Relaxed structures: SnPtS2Se2

Sheets with different numbers of (100) layers were taken from layered SnPtS2Se2, stacked as in the bulk. Indices refer to the conventional cell of the ordered crystal (P2/m). Each sheet stands free in vacuum, and its atoms and in-plane lattice relaxed.

SnPtS2Se2 (P2/m), relaxed in rev-vdW-DF2 (Quantum ESPRESSO):
{"group": "P2/m", "cell": {"a": 5.639, "b": 3.735, "c": 6.421, "beta": 90.92}, "sites": [["Pt", "1f", 0, 0.5, 0.5], ["S", "2n", 0.2419, 0.5, 0.1938], ["Se", "2m", 0.2522, 0, 0.6502], ["Sn", "1a", 0, 0, 0]]}

SnPtS2Se2 (P2/m), relaxed in r2SCAN+rVV10 (VASP):
{"group": "P2/m", "cell": {"a": 5.782, "b": 3.7, "c": 6.365, "beta": 91.03}, "sites": [["Pt", "1f", 0, 0.5, 0.5], ["S", "2n", 0.2344, 0.5, 0.1928], ["Se", "2m", 0.2471, 0, 0.6517], ["Sn", "1a", 0, 0, 0]]}

SnPtS2Se2 (P2/m), relaxed in LDA (SIESTA):
{"group": "P2/m", "cell": {"a": 5.383, "b": 3.728, "c": 6.395, "beta": 91.6}, "sites": [["Pt", "1f", 0, 0.5, 0.5], ["S", "2n", 0.2497, 0.5, 0.1982], ["Se", "2m", 0.2676, 0, 0.6533], ["Sn", "1a", 0, 0, 0]]}

A sheet of SnPtS2Se2 (P2/m), 1 layer, relaxed in r2SCAN+D3(BJ) (VASP):
6
Lattice="3.6764 0 0 0 6.3548 0 0 0 15.8644" pbc="T T F"
Se 0 2.248 6.489
S 1.838 5.151 6.579
Sn 0 0 7.932
Pt 1.838 3.177 7.932
S 1.838 1.204 9.285
Se 0 4.107 9.375

A sheet of SnPtS2Se2 (P2/m), 1 layer, relaxed in rev-vdW-DF2 (Quantum ESPRESSO):
6
Lattice="3.6966 0 0 0 6.396 0 0 0 15.8644" pbc="T T F"
Se 0 2.27 6.491
S 1.848 5.176 6.569
Sn 0 0 7.932
Pt 1.848 3.198 7.932
S 1.848 1.22 9.296
Se 0 4.126 9.374

A sheet of SnPtS2Se2 (P2/m), 1 layer, relaxed in r2SCAN+rVV10 (VASP):
6
Lattice="3.6744 0 0 0 6.3519 0 0 0 15.8644" pbc="T T F"
Se 0 2.246 6.488
S 1.837 5.149 6.578
Sn 0 0 7.932
Pt 1.837 3.176 7.932
S 1.837 1.203 9.286
Se 0 4.106 9.376

A sheet of SnPtS2Se2 (P2/m), 1 layer, relaxed in LDA (SIESTA):
6
Lattice="3.667 0 0 0 6.3467 0 0 0 15.8644" pbc="T T F"
Se 0 2.249 6.467
S 1.833 5.124 6.581
Sn 0 0 7.932
Pt 1.833 3.173 7.932
S 1.833 1.223 9.284
Se 0 4.098 9.397

A sheet of SnPtS2Se2 (P2/m), 2 layers, relaxed in r2SCAN+D3(BJ) (VASP):
12
Lattice="3.6868 0 0 0 6.3579 0 0 0 21.439" pbc="T T F"
Se 0 2.257 6.394
S 1.843 5.157 6.481
Sn 0 0.01 7.823
Pt 1.843 3.191 7.839
S 1.843 1.206 9.187
Se 0 4.126 9.265
Se 0 2.137 12.174
S 1.843 5.057 12.252
Pt 1.843 3.072 13.6
Sn 0 6.253 13.616
S 1.843 1.106 14.958
Se 0 4.006 15.045

A sheet of SnPtS2Se2 (P2/m), 2 layers, relaxed in rev-vdW-DF2 (Quantum ESPRESSO):
12
Lattice="3.7157 0 0 0 6.4083 0 0 0 21.439" pbc="T T F"
Se 0 2.286 6.471
S 1.858 5.184 6.543
Sn 0 0.011 7.889
Pt 1.858 3.218 7.916
S 1.858 1.22 9.27
Se 0 4.156 9.336
Se 0 2.157 12.103
S 1.858 5.093 12.169
Pt 1.858 3.095 13.523
Sn 0 6.302 13.55
S 1.858 1.128 14.896
Se 0 4.027 14.968

A sheet of SnPtS2Se2 (P2/m), 2 layers, relaxed in r2SCAN+rVV10 (VASP):
12
Lattice="3.686 0 0 0 6.3574 0 0 0 21.439" pbc="T T F"
Se 0 2.26 6.373
S 1.843 5.161 6.46
Sn 0 0.014 7.804
Pt 1.843 3.195 7.819
S 1.843 1.21 9.17
Se 0 4.13 9.249
Se 0 2.132 12.19
S 1.843 5.053 12.269
Pt 1.843 3.068 13.62
Sn 0 6.249 13.635
S 1.843 1.102 14.979
Se 0 4.002 15.066

A sheet of SnPtS2Se2 (P2/m), 2 layers, relaxed in LDA (SIESTA):
12
Lattice="3.6996 0 0 0 6.3722 0 0 0 21.439" pbc="T T F"
Se 0 2.305 6.597
S 1.85 5.161 6.704
Sn 0 0.039 8.017
Pt 1.85 3.227 8.071
S 1.85 1.244 9.397
Se 0 4.172 9.503
Se 0 2.106 11.936
S 1.85 5.033 12.042
Pt 1.85 3.05 13.368
Sn 0 6.238 13.421
S 1.85 1.117 14.735
Se 0 3.972 14.842

A sheet of SnPtS2Se2 (P2/m), 3 layers, relaxed in r2SCAN+D3(BJ) (VASP):
18
Lattice="3.6894 0 0 0 6.359 0 0 0 27.0135" pbc="T T F"
Se 0 2.245 6.284
S 1.845 5.144 6.37
Pt 1.845 3.178 7.728
Sn 0 6.355 7.713
S 1.845 1.192 9.076
Se 0 4.113 9.153
Se 0 2.144 12.078
S 1.845 5.061 12.152
Pt 1.845 3.085 13.507
Sn 0 6.264 13.507
S 1.845 1.108 14.862
Se 0 4.025 14.936
Se 0 2.057 17.861
S 1.845 4.978 17.938
Pt 1.845 2.991 19.286
Sn 0 6.173 19.301
S 1.845 1.026 20.643
Se 0 3.924 20.729

A sheet of SnPtS2Se2 (P2/m), 3 layers, relaxed in rev-vdW-DF2 (Quantum ESPRESSO):
18
Lattice="3.7215 0 0 0 6.4116 0 0 0 27.0135" pbc="T T F"
Se 0 2.287 6.428
S 1.861 5.186 6.499
Sn 0 0.01 7.844
Pt 1.861 3.218 7.871
S 1.861 1.218 9.224
Se 0 4.155 9.289
Se 0 2.169 12.079
S 1.861 5.095 12.14
Pt 1.861 3.11 13.507
Sn 0 6.316 13.507
S 1.861 1.126 14.874
Se 0 4.052 14.934
Se 0 2.065 17.725
S 1.861 5.003 17.789
Pt 1.861 3.003 19.143
Sn 0 6.211 19.169
S 1.861 1.035 20.514
Se 0 3.933 20.586

A sheet of SnPtS2Se2 (P2/m), 3 layers, relaxed in r2SCAN+rVV10 (VASP):
18
Lattice="3.6905 0 0 0 6.3605 0 0 0 27.0135" pbc="T T F"
Se 0 2.255 6.265
S 1.845 5.155 6.351
Sn 0 0.006 7.694
Pt 1.845 3.189 7.71
S 1.845 1.201 9.06
Se 0 4.124 9.137
Se 0 2.145 12.074
S 1.845 5.063 12.149
Pt 1.845 3.085 13.507
Sn 0 6.266 13.507
S 1.845 1.108 14.865
Se 0 4.026 14.939
Se 0 2.046 17.876
S 1.845 4.97 17.954
Pt 1.845 2.982 19.304
Sn 0 6.165 19.319
S 1.845 1.015 20.663
Se 0 3.916 20.748

A sheet of SnPtS2Se2 (P2/m), 3 layers, relaxed in LDA (SIESTA):
18
Lattice="3.7087 0 0 0 6.3803 0 0 0 27.0135" pbc="T T F"
Se 0 2.334 6.691
S 1.854 5.19 6.796
Sn 0 0.062 8.109
Pt 1.854 3.253 8.16
S 1.854 1.266 9.485
Se 0 4.197 9.589
Se 0 2.153 12.06
S 1.854 5.057 12.159
Pt 1.854 3.095 13.507
Sn 0 6.285 13.507
S 1.854 1.133 14.855
Se 0 4.037 14.954
Se 0 1.994 17.425
S 1.854 4.924 17.529
Pt 1.854 2.937 18.853
Sn 0 6.128 18.904
S 1.854 1 20.217
Se 0 3.857 20.322
